Relaxed structures: GdYN2

In GdYN2, every Gd atom was replaced by Sc, Dy or Lu. Each began in the structure of GdYN2, and the atoms and the lattice relaxed within its symmetry.

LuYN2 (P4/mmm), relaxed in PBEsol (VASP):
{"group": "P4/mmm", "cell": {"a": 3.379, "c": 4.779}, "sites": [["Lu", "1a", 0, 0, 0], ["N", "1b", 0, 0, 0.5], ["N", "1c", 0.5, 0.5, 0], ["Y", "1d", 0.5, 0.5, 0.5]]}

ScYN2 (P4/mmm), held on the lattice of GdYN2, relaxed in PBEsol (VASP):
{"group": "P4/mmm", "cell": {"a": 3.457, "c": 4.891}, "sites": [["N", "1b", 0, 0, 0.5], ["N", "1c", 0.5, 0.5, 0], ["Sc", "1a", 0, 0, 0], ["Y", "1d", 0.5, 0.5, 0.5]]}
